Relaxed structures: W2C

In W2C, one W atom in 16 was replaced by V, Cr or Mo. All runs used one cell of 24 atoms, in which the atoms and the lattice relaxed.

W2C (Pbcn), relaxed in r2SCAN+rVV10:
{"group": "Pbcn", "cell": {"a": 4.713, "b": 6.063, "c": 5.192}, "sites": [["C", "4c", 0, 0.379, 0.25], ["W", "8d", 0.2436, 0.1231, 0.0807]]}

V substituting for W in W2C (Pbcn), 1 in 16, relaxed in r2SCAN:
24
Lattice="-4.709 -0.0082 -5.2 4.6995 0.0059 -5.1914 4.6952 -6.0529 0.003" pbc="T T T"
W 3.497 -3.779 -8.194
W -1.153 -0.749 -8.216
V 5.842 -5.325 -7.381
W 1.198 -2.279 -7.372
C -0.017 -3.767 -6.497
C 4.73 -3.79 -6.507
C -2.355 -0.735 -6.494
C 2.313 -0.702 -6.502
W 3.556 -5.306 -5.611
W 8.253 -5.314 -5.61
W -1.213 -2.285 -5.615
W 3.491 -2.283 -5.622
W 1.2 -3.775 -4.778
W 5.904 -3.764 -4.781
W -3.564 -0.744 -4.774
W 1.141 -0.742 -4.776
C 2.312 -5.315 -3.869
C 7.046 -5.313 -3.892
C -0.011 -2.297 -3.892
C 4.698 -2.293 -3.896
W 3.483 -3.774 -3.019
W -1.169 -0.739 -3.012
W 5.844 -5.304 -2.172
W 1.202 -2.286 -2.179

V substituting for W in W2C (Pbcn), 1 in 16, relaxed in PBEsol:
24
Lattice="-4.704 -0.0082 -5.1772 4.6935 0.0066 -5.1678 4.6892 -6.0165 0.0039" pbc="T T T"
W 3.494 -3.757 -8.159
W -1.155 -0.745 -8.18
V 5.84 -5.287 -7.344
W 1.193 -2.263 -7.339
C 4.723 -3.772 -6.478
C -0.017 -3.746 -6.468
C -2.355 -0.734 -6.465
C 2.312 -0.702 -6.472
W 3.549 -5.275 -5.585
W 8.239 -5.279 -5.585
W -1.212 -2.271 -5.589
W 3.488 -2.269 -5.599
W 1.196 -3.752 -4.756
W 5.895 -3.743 -4.759
W -3.559 -0.74 -4.751
W 1.14 -0.737 -4.755
C 2.31 -5.281 -3.851
C 7.038 -5.278 -3.873
C -0.011 -2.279 -3.874
C 4.691 -2.276 -3.879
W 3.479 -3.751 -3.004
W -1.168 -0.735 -2.998
W 5.837 -5.271 -2.162
W 1.2 -2.273 -2.169

V substituting for W in W2C (Pbcn), 1 in 16, relaxed in r2SCAN+rVV10:
24
Lattice="-4.7013 -0.0082 -5.1892 4.6915 0.0062 -5.1804 4.6872 -6.0395 0.0032" pbc="T T T"
W 3.49 -3.77 -8.177
W -1.149 -0.747 -8.199
V 5.83 -5.313 -7.365
W 1.197 -2.274 -7.356
C -0.017 -3.758 -6.483
C 4.722 -3.781 -6.493
C -2.351 -0.733 -6.481
C 2.309 -0.7 -6.488
W 3.551 -5.295 -5.599
W 8.24 -5.302 -5.599
W -1.213 -2.281 -5.603
W 3.484 -2.279 -5.611
W 1.2 -3.766 -4.768
W 5.895 -3.755 -4.771
W -3.559 -0.743 -4.764
W 1.138 -0.74 -4.766
C 2.307 -5.304 -3.86
C 7.034 -5.302 -3.883
C -0.011 -2.292 -3.884
C 4.689 -2.289 -3.888
W 3.475 -3.765 -3.012
W -1.166 -0.737 -3.006
W 5.833 -5.293 -2.167
W 1.202 -2.281 -2.174

V substituting for W in W2C (Pbcn), 1 in 16, relaxed in HSE06:
24
Lattice="-4.6893 -0.0091 -5.182 4.6791 0.0052 -5.1728 4.675 -6.0312 0.0024" pbc="T T T"
W 3.49 -3.772 -8.165
W -1.149 -0.747 -8.186
V 5.822 -5.306 -7.358
W 1.186 -2.27 -7.348
C -0.017 -3.755 -6.475
C 4.712 -3.778 -6.484
C -2.343 -0.733 -6.472
C 2.297 -0.696 -6.483
W 3.534 -5.283 -5.589
W 8.21 -5.292 -5.592
W -1.204 -2.276 -5.594
W 3.481 -2.272 -5.604
W 1.188 -3.766 -4.762
W 5.875 -3.754 -4.764
W -3.543 -0.748 -4.759
W 1.142 -0.743 -4.758
C 7.017 -5.295 -3.878
C -0.011 -2.289 -3.878
C 4.676 -2.286 -3.883
C 2.296 -5.298 -3.85
W 3.472 -3.765 -3.007
W -1.17 -0.74 -3.002
W 5.826 -5.283 -2.165
W 1.192 -2.274 -2.172

Cr substituting for W in W2C (Pbcn), 1 in 16, relaxed in r2SCAN:
24
Lattice="-4.7137 -0.0076 -5.1959 4.6921 0.0166 -5.1763 4.6875 -6.0365 0.015" pbc="T T T"
W 3.484 -3.765 -8.167
W -1.177 -0.739 -8.206
W 1.183 -2.251 -7.353
Cr 5.848 -5.293 -7.339
C 4.736 -3.798 -6.503
C -0.024 -3.747 -6.485
C -2.376 -0.732 -6.481
C 2.3 -0.679 -6.487
W 3.551 -5.293 -5.598
W 8.238 -5.286 -5.584
W -1.22 -2.27 -5.602
W 3.48 -2.277 -5.601
W 1.193 -3.77 -4.762
W 5.891 -3.75 -4.771
W -3.572 -0.727 -4.754
W 1.131 -0.733 -4.775
C 7.026 -5.292 -3.872
C -0.018 -2.29 -3.881
C 4.693 -2.277 -3.884
C 2.295 -5.294 -3.837
W 3.473 -3.76 -3.012
W -1.173 -0.731 -3
W 5.827 -5.287 -2.154
W 1.201 -2.288 -2.179

Cr substituting for W in W2C (Pbcn), 1 in 16, relaxed in PBEsol:
24
Lattice="-4.7055 -0.0081 -5.1742 4.6845 0.0161 -5.1552 4.6794 -6.0008 0.0142" pbc="T T T"
W -1.174 -0.735 -8.169
W 3.481 -3.745 -8.135
Cr 5.841 -5.26 -7.312
W 1.18 -2.239 -7.325
C 4.728 -3.781 -6.476
C -0.024 -3.727 -6.458
C -2.371 -0.731 -6.454
C 2.296 -0.679 -6.462
W 3.541 -5.261 -5.572
W 8.222 -5.252 -5.564
W -1.217 -2.257 -5.579
W 3.477 -2.264 -5.581
W 5.881 -3.728 -4.751
W 1.131 -0.73 -4.754
W 1.188 -3.748 -4.742
W -3.566 -0.726 -4.736
C 7.017 -5.258 -3.858
C -0.017 -2.273 -3.865
C 4.683 -2.261 -3.869
C 2.29 -5.262 -3.821
W 3.468 -3.738 -2.998
W -1.171 -0.729 -2.987
W 1.198 -2.275 -2.169
W 5.82 -5.255 -2.148

Cr substituting for W in W2C (Pbcn), 1 in 16, relaxed in r2SCAN+rVV10:
24
Lattice="-4.7062 -0.0078 -5.1846 4.6843 0.0167 -5.1647 4.6796 -6.0226 0.0151" pbc="T T T"
W 3.476 -3.756 -8.15
W -1.172 -0.736 -8.187
Cr 5.834 -5.282 -7.323
W 1.182 -2.247 -7.337
C 4.728 -3.79 -6.489
C -0.024 -3.738 -6.47
C -2.372 -0.73 -6.466
C 2.295 -0.676 -6.473
W 3.546 -5.281 -5.586
W 8.226 -5.274 -5.572
W -1.22 -2.266 -5.59
W 3.473 -2.272 -5.59
W 1.192 -3.76 -4.751
W 5.883 -3.74 -4.76
W 1.127 -0.731 -4.764
W -3.568 -0.726 -4.743
C 7.015 -5.281 -3.864
C -0.018 -2.285 -3.873
C 4.684 -2.273 -3.876
C 2.29 -5.283 -3.828
W 3.465 -3.751 -3.005
W -1.169 -0.73 -2.994
W 1.2 -2.283 -2.173
W 5.816 -5.276 -2.149

Cr substituting for W in W2C (Pbcn), 1 in 16, relaxed in HSE06:
24
Lattice="-4.6948 -0.0076 -5.1783 4.6682 0.0172 -5.1542 4.6656 -6.0164 0.0176" pbc="T T T"
W -1.186 -0.744 -8.177
W 3.47 -3.756 -8.137
Cr 5.84 -5.253 -7.298
W 1.167 -2.241 -7.324
C 4.711 -3.784 -6.477
C -0.029 -3.732 -6.46
C -2.37 -0.728 -6.457
C 2.279 -0.669 -6.465
W 3.528 -5.274 -5.576
W 8.191 -5.265 -5.556
W -1.21 -2.256 -5.58
W 3.469 -2.26 -5.58
W 5.854 -3.746 -4.751
W 1.132 -0.736 -4.754
W 1.179 -3.765 -4.743
W -3.554 -0.73 -4.737
C 6.993 -5.276 -3.853
C -0.018 -2.285 -3.865
C 4.668 -2.274 -3.867
C 2.281 -5.282 -3.823
W 3.457 -3.753 -2.995
W -1.173 -0.733 -2.99
W 1.188 -2.276 -2.17
W 5.804 -5.264 -2.143

Mo substituting for W in W2C (Pbcn), 1 in 16, relaxed in r2SCAN:
24
Lattice="-4.721 0.0032 -5.2026 4.7222 0.0013 -5.2037 4.7228 -6.0761 0.0021" pbc="T T T"
W 3.505 -3.778 -8.218
W -1.168 -0.754 -8.231
Mo 5.883 -5.32 -7.382
W 1.214 -2.284 -7.38
C 0.001 -3.77 -6.502
C 4.719 -3.771 -6.506
C -2.366 -0.734 -6.502
C 2.368 -0.732 -6.499
W 3.576 -5.327 -5.629
W 8.3 -5.332 -5.613
W -1.207 -2.287 -5.624
W 3.512 -2.29 -5.611
W 1.216 -3.785 -4.781
W 5.929 -3.785 -4.788
W -3.569 -0.738 -4.781
W 1.153 -0.75 -4.788
C 2.37 -5.336 -3.906
C 7.078 -5.338 -3.903
C -0.002 -2.303 -3.901
C 4.731 -2.298 -3.899
W 3.518 -3.786 -3.027
W -1.153 -0.744 -3.018
W 5.872 -5.326 -2.179
W 1.208 -2.293 -2.184

Mo substituting for W in W2C (Pbcn), 1 in 16, relaxed in PBEsol:
24
Lattice="-4.7157 0.0024 -5.1802 4.7164 0.0016 -5.1807 4.7166 -6.038 0.002" pbc="T T T"
W 3.503 -3.756 -8.182
W -1.165 -0.747 -8.193
Mo 5.875 -5.289 -7.35
W 1.21 -2.27 -7.349
C 0.001 -3.75 -6.474
C 4.715 -3.753 -6.478
C -2.362 -0.733 -6.474
C 2.362 -0.73 -6.472
W 3.571 -5.295 -5.603
W 8.288 -5.297 -5.589
W -1.206 -2.273 -5.599
W 3.508 -2.276 -5.589
W 1.212 -3.762 -4.76
W 5.922 -3.761 -4.767
W -3.565 -0.735 -4.761
W 1.152 -0.744 -4.767
C 2.364 -5.299 -3.887
C 7.07 -5.301 -3.885
C -0.002 -2.285 -3.884
C 4.724 -2.28 -3.883
W 3.513 -3.761 -3.013
W -1.152 -0.739 -3.004
W 5.865 -5.293 -2.171
W 1.206 -2.278 -2.174

Mo substituting for W in W2C (Pbcn), 1 in 16, relaxed in r2SCAN+rVV10:
24
Lattice="-4.7132 0.0031 -5.1922 4.7143 0.0013 -5.1932 4.7149 -6.0621 0.0021" pbc="T T T"
W 3.498 -3.769 -8.202
W -1.164 -0.751 -8.214
Mo 5.871 -5.309 -7.367
W 1.213 -2.279 -7.365
C 0.001 -3.761 -6.489
C 4.712 -3.762 -6.493
C -2.362 -0.732 -6.489
C 2.363 -0.729 -6.487
W 3.572 -5.316 -5.618
W 8.288 -5.32 -5.602
W -1.207 -2.282 -5.613
W 3.504 -2.285 -5.601
W 1.215 -3.776 -4.771
W 5.921 -3.776 -4.778
W -3.565 -0.736 -4.771
W 1.149 -0.747 -4.778
C 2.366 -5.324 -3.898
C 7.067 -5.326 -3.895
C -0.002 -2.298 -3.893
C 4.723 -2.293 -3.891
W 3.51 -3.776 -3.021
W -1.149 -0.742 -3.012
W 5.86 -5.314 -2.175
W 1.207 -2.288 -2.179

Mo substituting for W in W2C (Pbcn), 1 in 16, relaxed in HSE06:
24
Lattice="-4.7027 0.0025 -5.1847 4.7021 0.0018 -5.1841 4.7029 -6.0537 0.0027" pbc="T T T"
W 3.497 -3.77 -8.187
W -1.172 -0.756 -8.2
Mo 5.867 -5.293 -7.353
W 1.199 -2.27 -7.356
C 0 -3.754 -6.479
C 4.701 -3.758 -6.483
C -2.357 -0.731 -6.479
C 2.354 -0.726 -6.477
W 3.553 -5.303 -5.607
W 8.256 -5.306 -5.593
W -1.196 -2.272 -5.602
W 3.503 -2.276 -5.592
W 1.202 -3.778 -4.764
W 5.896 -3.777 -4.771
W 1.155 -0.752 -4.771
W -3.549 -0.741 -4.764
C 2.357 -5.318 -3.889
C 7.049 -5.32 -3.888
C -0.002 -2.296 -3.886
C 4.709 -2.291 -3.885
W 3.508 -3.778 -3.014
W -1.156 -0.748 -3.006
W 5.855 -5.3 -2.171
W 1.197 -2.28 -2.177
